Relaxed structures: InGa4As2Sb3

Biaxial strain was applied to InGa4As2Sb3 in the (001) plane. Positive strain is tensile. Indices refer to the conventional cell of the ordered crystal (Imm2). The atoms and the rest of the lattice relaxed, so that the only stress is the imposed one.

InGa4As2Sb3 (Imm2), relaxed in HSE06 (our DFT code):
{"group": "Imm2", "cell": {"a": 4.261, "b": 21.382, "c": 6.049}, "sites": [["As", "4d", 0, 0.1032, 0.7427], ["Ga", "4d", 0, 0.1957, 0.9859], ["Ga", "4d", 0, 0.3964, 0.0188], ["In", "2a", 0, 0, 0.9869], ["Sb", "2b", 0, 0.5, 0.7802], ["Sb", "4d", 0, 0.2998, 0.744]]}

InGa4As2Sb3 (Imm2), relaxed in HISS (our DFT code):
{"group": "Imm2", "cell": {"a": 4.228, "b": 21.23, "c": 6.008}, "sites": [["As", "4d", 0, 0.1032, 0.7429], ["Ga", "4d", 0, 0.1958, 0.9858], ["Ga", "4d", 0, 0.3965, 0.0189], ["In", "2a", 0, 0, 0.9867], ["Sb", "2b", 0, 0.5, 0.7802], ["Sb", "4d", 0, 0.2999, 0.744]]}

InGa4As2Sb3 (Imm2), relaxed in LDA (CP2K):
{"group": "Imm2", "cell": {"a": 4.217, "b": 21.126, "c": 5.966}, "sites": [["As", "4d", 0, 0.1033, 0.7422], ["Ga", "4d", 0, 0.1959, 0.9864], ["Ga", "4d", 0, 0.3963, 0.0187], ["In", "2a", 0, 0, 0.987], ["Sb", "2b", 0, 0.5, 0.7809], ["Sb", "4d", 0, 0.2997, 0.7438]]}

InGa4As2Sb3 (Imm2), -1% biaxial strain in the (001) plane, relaxed in r2SCAN (our DFT code):
{"group": "Imm2", "cell": {"a": 4.219, "b": 21.144, "c": 6.09}, "sites": [["As", "4d", 0, 0.1034, 0.2577], ["Ga", "4d", 0, 0.1958, 0.0144], ["Ga", "4d", 0, 0.3962, 0.9806], ["In", "2a", 0, 0, 0.0132], ["Sb", "2b", 0, 0.5, 0.2185], ["Sb", "4d", 0, 0.2999, 0.2565]]}

InGa4As2Sb3 (Imm2), -1% biaxial strain in the (001) plane, relaxed in PBEsol (our DFT code):
{"group": "Imm2", "cell": {"a": 4.207, "b": 21.079, "c": 6.071}, "sites": [["As", "4d", 0, 0.1033, 0.7421], ["Ga", "4d", 0, 0.1956, 0.9858], ["Ga", "4d", 0, 0.3962, 0.0195], ["In", "2a", 0, 0, 0.9866], ["Sb", "2b", 0, 0.5, 0.7812], ["Sb", "4d", 0, 0.2998, 0.7437]]}

InGa4As2Sb3 (Imm2), -1% biaxial strain in the (001) plane, relaxed in HSE06 (our DFT code):
{"group": "Imm2", "cell": {"a": 4.218, "b": 21.169, "c": 6.103}, "sites": [["As", "4d", 0, 0.1032, 0.7427], ["Ga", "4d", 0, 0.1957, 0.9858], ["Ga", "4d", 0, 0.3964, 0.019], ["In", "2a", 0, 0, 0.9869], ["Sb", "2b", 0, 0.5, 0.7803], ["Sb", "4d", 0, 0.2999, 0.744]]}

InGa4As2Sb3 (Imm2), -1% biaxial strain in the (001) plane, relaxed in HISS (our DFT code):
{"group": "Imm2", "cell": {"a": 4.186, "b": 21.018, "c": 6.06}, "sites": [["As", "4d", 0, 0.1032, 0.2572], ["Ga", "4d", 0, 0.1958, 0.0143], ["Ga", "4d", 0, 0.3964, 0.9809], ["In", "2a", 0, 0, 0.0133], ["Sb", "2b", 0, 0.5, 0.2198], ["Sb", "4d", 0, 0.3, 0.256]]}

InGa4As2Sb3 (Imm2), -1% biaxial strain in the (001) plane, relaxed in LDA (CP2K):
{"group": "Imm2", "cell": {"a": 4.175, "b": 20.915, "c": 6.022}, "sites": [["As", "4d", 0, 0.1034, 0.7422], ["Ga", "4d", 0, 0.1959, 0.9864], ["Ga", "4d", 0, 0.3962, 0.0188], ["In", "2a", 0, 0, 0.9871], ["Sb", "2b", 0, 0.5, 0.7809], ["Sb", "4d", 0, 0.2998, 0.7437]]}

InGa4As2Sb3 (Imm2), +1% biaxial strain in the (001) plane, relaxed in r2SCAN (our DFT code):
{"group": "Imm2", "cell": {"a": 4.304, "b": 21.571, "c": 5.982}, "sites": [["As", "4d", 0, 0.1034, 0.7423], ["Ga", "4d", 0, 0.1957, 0.9858], ["Ga", "4d", 0, 0.3963, 0.0192], ["In", "2a", 0, 0, 0.9867], ["Sb", "2b", 0, 0.5, 0.7814], ["Sb", "4d", 0, 0.2997, 0.7436]]}

InGa4As2Sb3 (Imm2), +1% biaxial strain in the (001) plane, relaxed in PBEsol (our DFT code):
{"group": "Imm2", "cell": {"a": 4.292, "b": 21.505, "c": 5.956}, "sites": [["As", "4d", 0, 0.1032, 0.7419], ["Ga", "4d", 0, 0.1955, 0.986], ["Ga", "4d", 0, 0.3963, 0.0193], ["In", "2a", 0, 0, 0.9865], ["Sb", "2b", 0, 0.5, 0.7812], ["Sb", "4d", 0, 0.2996, 0.7439]]}

InGa4As2Sb3 (Imm2), +1% biaxial strain in the (001) plane, relaxed in HSE06 (our DFT code):
{"group": "Imm2", "cell": {"a": 4.303, "b": 21.597, "c": 5.996}, "sites": [["As", "4d", 0, 0.1031, 0.7427], ["Ga", "4d", 0, 0.1956, 0.986], ["Ga", "4d", 0, 0.3965, 0.0187], ["In", "2a", 0, 0, 0.9869], ["Sb", "2b", 0, 0.5, 0.7802], ["Sb", "4d", 0, 0.2997, 0.7441]]}

InGa4As2Sb3 (Imm2), +1% biaxial strain in the (001) plane, relaxed in HISS (our DFT code):
{"group": "Imm2", "cell": {"a": 4.27, "b": 21.443, "c": 5.956}, "sites": [["As", "4d", 0, 0.1032, 0.7429], ["Ga", "4d", 0, 0.1957, 0.9858], ["Ga", "4d", 0, 0.3965, 0.0187], ["In", "2a", 0, 0, 0.9867], ["Sb", "2b", 0, 0.5, 0.7802], ["Sb", "4d", 0, 0.2998, 0.7441]]}

InGa4As2Sb3 (Imm2), +1% biaxial strain in the (001) plane, relaxed in LDA (CP2K):
{"group": "Imm2", "cell": {"a": 4.259, "b": 21.338, "c": 5.91}, "sites": [["As", "4d", 0, 0.1033, 0.7421], ["Ga", "4d", 0, 0.1959, 0.9865], ["Ga", "4d", 0, 0.3964, 0.0186], ["In", "2a", 0, 0, 0.987], ["Sb", "2b", 0, 0.5, 0.7809], ["Sb", "4d", 0, 0.2997, 0.7438]]}

InGa4As2Sb3 (Imm2), +2% biaxial strain in the (001) plane, relaxed in r2SCAN (our DFT code):
{"group": "Imm2", "cell": {"a": 4.346, "b": 21.784, "c": 5.926}, "sites": [["As", "4d", 0, 0.1034, 0.2577], ["Ga", "4d", 0, 0.1956, 0.0142], ["Ga", "4d", 0, 0.3964, 0.9809], ["In", "2a", 0, 0, 0.0132], ["Sb", "2b", 0, 0.5, 0.2185], ["Sb", "4d", 0, 0.2997, 0.2563]]}

InGa4As2Sb3 (Imm2), +2% biaxial strain in the (001) plane, relaxed in PBEsol (our DFT code):
{"group": "Imm2", "cell": {"a": 4.334, "b": 21.718, "c": 5.895}, "sites": [["As", "4d", 0, 0.1032, 0.7418], ["Ga", "4d", 0, 0.1954, 0.9861], ["Ga", "4d", 0, 0.3963, 0.0192], ["In", "2a", 0, 0, 0.9866], ["Sb", "2b", 0, 0.5, 0.7812], ["Sb", "4d", 0, 0.2995, 0.744]]}

InGa4As2Sb3 (Imm2), +2% biaxial strain in the (001) plane, relaxed in HSE06 (our DFT code):
{"group": "Imm2", "cell": {"a": 4.346, "b": 21.81, "c": 5.941}, "sites": [["As", "4d", 0, 0.1031, 0.2573], ["Ga", "4d", 0, 0.1956, 0.0139], ["Ga", "4d", 0, 0.3965, 0.9816], ["In", "2a", 0, 0, 0.013], ["Sb", "2b", 0, 0.5, 0.2198], ["Sb", "4d", 0, 0.2996, 0.2558]]}

InGa4As2Sb3 (Imm2), +2% biaxial strain in the (001) plane, relaxed in HISS (our DFT code):
{"group": "Imm2", "cell": {"a": 4.312, "b": 21.655, "c": 5.903}, "sites": [["As", "4d", 0, 0.1032, 0.743], ["Ga", "4d", 0, 0.1957, 0.9859], ["Ga", "4d", 0, 0.3966, 0.0185], ["In", "2a", 0, 0, 0.9868], ["Sb", "2b", 0, 0.5, 0.7802], ["Sb", "4d", 0, 0.2997, 0.7441]]}

InGa4As2Sb3 (Imm2), +2% biaxial strain in the (001) plane, relaxed in LDA (CP2K):
{"group": "Imm2", "cell": {"a": 4.301, "b": 21.549, "c": 5.85}, "sites": [["As", "4d", 0, 0.1033, 0.742], ["Ga", "4d", 0, 0.1958, 0.9867], ["Ga", "4d", 0, 0.3964, 0.0185], ["In", "2a", 0, 0, 0.9869], ["Sb", "2b", 0, 0.5, 0.7808], ["Sb", "4d", 0, 0.2996, 0.7439]]}

InGa4As2Sb3 (Imm2), +2% biaxial strain in the (001) plane, other dimensions held, relaxed in r2SCAN (our DFT code):
{"group": "Imm2", "cell": {"a": 4.346, "b": 21.784, "c": 6.036}, "sites": [["As", "4d", 0, 0.1034, 0.7428], ["Ga", "4d", 0, 0.1957, 0.9857], ["Ga", "4d", 0, 0.3964, 0.0189], ["In", "2a", 0, 0, 0.9872], ["Sb", "2b", 0, 0.5, 0.781], ["Sb", "4d", 0, 0.2998, 0.7435]]}

InGa4As2Sb3 (Imm2), +2% biaxial strain in the (001) plane, other dimensions held, relaxed in PBEsol (our DFT code):
{"group": "Imm2", "cell": {"a": 4.334, "b": 21.718, "c": 6.014}, "sites": [["As", "4d", 0, 0.1032, 0.7424], ["Ga", "4d", 0, 0.1955, 0.986], ["Ga", "4d", 0, 0.3964, 0.019], ["In", "2a", 0, 0, 0.987], ["Sb", "2b", 0, 0.5, 0.7806], ["Sb", "4d", 0, 0.2996, 0.7438]]}

InGa4As2Sb3 (Imm2), +2% biaxial strain in the (001) plane, other dimensions held, relaxed in HSE06 (our DFT code):
{"group": "Imm2", "cell": {"a": 4.346, "b": 21.81, "c": 6.05}, "sites": [["As", "4d", 0, 0.1031, 0.257], ["Ga", "4d", 0, 0.1956, 0.0138], ["Ga", "4d", 0, 0.3966, 0.9818], ["In", "2a", 0, 0, 0.0122], ["Sb", "2b", 0, 0.5, 0.2205], ["Sb", "4d", 0, 0.2997, 0.256]]}

InGa4As2Sb3 (Imm2), +2% biaxial strain in the (001) plane, other dimensions held, relaxed in HISS (our DFT code):
{"group": "Imm2", "cell": {"a": 4.312, "b": 21.655, "c": 6.009}, "sites": [["As", "4d", 0, 0.1032, 0.7433], ["Ga", "4d", 0, 0.1957, 0.9859], ["Ga", "4d", 0, 0.3966, 0.0184], ["In", "2a", 0, 0, 0.9874], ["Sb", "2b", 0, 0.5, 0.7796], ["Sb", "4d", 0, 0.2998, 0.744]]}

InGa4As2Sb3 (Imm2), +2% biaxial strain in the (001) plane, other dimensions held, relaxed in LDA (CP2K):
{"group": "Imm2", "cell": {"a": 4.301, "b": 21.549, "c": 5.966}, "sites": [["As", "4d", 0, 0.1033, 0.7426], ["Ga", "4d", 0, 0.1959, 0.9865], ["Ga", "4d", 0, 0.3964, 0.0183], ["In", "2a", 0, 0, 0.9876], ["Sb", "2b", 0, 0.5, 0.7803], ["Sb", "4d", 0, 0.2997, 0.7437]]}
